Relaxed structures: Hf9Re4O3

One point defect at a time was put into Hf9Re4O3: Hf-on-Re antisite (next to 6 Hf and 6 Re); Re interstitial; N interstitial. The perfect cell has 32 atoms. Its lattice was held, and the atoms relaxed.

Hf9Re4O3 (P63/mmc), relaxed in r2SCAN (VASP):
{"group": "P6_3/mmc", "cell": {"a": 8.406, "c": 8.485}, "sites": [["Hf", "6h", 0.0958, 0.5479, 0.25], ["Hf", "12k", 0.2018, 0.4037, 0.5613], ["O", "6g", 0, 0.5, 0], ["Re", "2a", 0, 0, 0], ["Re", "6h", 0.1099, 0.2198, 0.25]]}

Hf9Re4O3 (P63/mmc), relaxed in PBEsol (VASP):
{"group": "P6_3/mmc", "cell": {"a": 8.35, "c": 8.456}, "sites": [["Hf", "6h", 0.0951, 0.5476, 0.25], ["Hf", "12k", 0.2022, 0.4044, 0.5613], ["O", "6g", 0, 0.5, 0], ["Re", "2a", 0, 0, 0], ["Re", "6h", 0.1098, 0.2196, 0.25]]}

A neutral Hf-on-Re antisite (next to 6 Hf and 6 Re) in Hf9Re4O3 (P63/mmc), 32-atom cell, relaxed in r2SCAN (VASP):
{"group": "P-3m1", "cell": {"a": 8.406, "c": 8.485}, "sites": [["Hf", "1b", 0, 0, 0.5], ["Hf", "6i", 0.095, 0.5475, 0.2508], ["Hf", "6i", 0.2022, 0.4044, 0.938], ["Hf", "6i", 0.2041, 0.4082, 0.5626], ["O", "3e", 0, 0.5, 0], ["O", "3f", 0, 0.5, 0.5], ["Re", "1a", 0, 0, 0], ["Re", "6i", 0.1123, 0.2246, 0.2484]]}

A neutral Hf-on-Re antisite (next to 6 Hf and 6 Re) in Hf9Re4O3 (P63/mmc), 32-atom cell, relaxed in PBEsol (VASP):
{"group": "P-3m1", "cell": {"a": 8.35, "c": 8.456}, "sites": [["Hf", "1b", 0, 0, 0.5], ["Hf", "6i", 0.0944, 0.5472, 0.2505], ["Hf", "6i", 0.2025, 0.4049, 0.9378], ["Hf", "6i", 0.2047, 0.4095, 0.5626], ["O", "3e", 0, 0.5, 0], ["O", "3f", 0, 0.5, 0.5], ["Re", "1a", 0, 0, 0], ["Re", "6i", 0.1121, 0.2242, 0.2489]]}

A neutral Re interstitial in Hf9Re4O3 (P63/mmc), 32-atom cell, relaxed in r2SCAN (VASP):
{"group": "P-6m2", "cell": {"a": 8.406, "c": 8.485}, "sites": [["Hf", "3j", 0.1243, 0.2486, 0], ["Hf", "3k", 0.2138, 0.4277, 0.5], ["Hf", "6n", 0.0631, 0.5316, 0.1992], ["Hf", "6n", 0.2598, 0.1299, 0.3114], ["O", "6n", 0.1637, 0.3274, 0.2568], ["Re", "1c", "1/3", "2/3", 0], ["Re", "2i", "2/3", "1/3", 0.2495], ["Re", "3j", 0.4461, 0.2231, 0], ["Re", "3k", 0.5573, 0.1145, 0.5]]}

A neutral Re interstitial in Hf9Re4O3 (P63/mmc), 32-atom cell, relaxed in PBEsol (VASP):
{"group": "P-6m2", "cell": {"a": 8.35, "c": 8.456}, "sites": [["Hf", "3j", 0.0844, 0.5422, 0], ["Hf", "3k", 0.547, 0.0939, 0.5], ["Hf", "6n", 0.2038, 0.4075, 0.312], ["Hf", "6n", 0.3964, 0.1982, 0.2001], ["O", "6n", 0.0053, 0.5026, 0.2563], ["Re", "1e", "2/3", "1/3", 0], ["Re", "2g", 0, 0, 0.2491], ["Re", "3j", 0.1104, 0.2208, 0], ["Re", "3k", 0.2189, 0.1094, 0.5]]}
